Monoclinic LiPSe2 from first principles

The starting structure is that of LiAsSe2 (Cc), with As replaced by P.

The geometry is from PBE (VASP, 520 eV cutoff) under symmetry constraints. Single-point runs followed with the hybrid HSE06@PBE (GPAW). Values from the machine-learned potential PET-OMAD-S follow a separate relaxation.

Computing times, on virtual CPUs of a shared server
Method | k-points | One run
PBE (VASP) | 5×5×5 | not given
SCAN (GPAW) | 5×5×5 | 2.7 min on 2 CPUs
HSE06@PBE (GPAW) | 3×3×3 | 47 s on 2 CPUs
PET-OMAD-S | n/a | under 1 s on 1 CPU
One run is the wall time to compute the 8-atom cell from scratch, at fixed geometry with those k-points, plus any analysis of its bands, orbitals and charges, which differs between methods.

The formation energy's elemental references include orthorhombic P. In PBE, the conduction edge lies off the points of symmetry and was only roughly located, which at times puts the electron mass 10% or more off. In PBE, the valence edge lies off the points of symmetry and was only roughly located, which at times puts the hole mass 10% or more off.

Band gap (eV): PBE gives 0.87, HSE06@PBE gives 1.46
Formation energy (eV/atom): PBE gives −0.525, PET-OMAD-S gives −0.524
Volume per atom (Å³): PBE gives 22.00, PET-OMAD-S gives 19.99
Bulk modulus (GPa): PBE gives 19, PET-OMAD-S gives 23
Harmonic-mean electron mass (m_e): PBE gives 0.392
Harmonic-mean hole mass (m_e): PBE gives 0.58

In PBE the gap is indirect; the valence edge is mainly Se p; the conduction edge is mainly P p and Se p. Local-orbital PBEsol in the program SIESTA disagrees on the harmonic-mean hole mass, giving 0.33 m_e.

At 0 K, PBE finds no imaginary vibration at the zone centre.

data_LiPSe2
_symmetry_space_group_name_H-M 'Cc'
_symmetry_Int_Tables_number 9
_cell_length_a 12.331
_cell_length_b 5.569
_cell_length_c 5.535
_cell_angle_alpha 90
_cell_angle_beta 112.18
_cell_angle_gamma 90
loop_
_atom_site_label
_atom_site_fract_x
_atom_site_fract_y
_atom_site_fract_z
Li1 0.0013 0.2744 0.4954
P1 0.2107 0.2084 0.1539
Se1 0.2542 0.2004 0.772
Se2 0.0152 0.2325 0.0134

Li has 6 Se at 2.75 to 2.94 Å; P has 3 Se at 2.24 to 2.37 Å.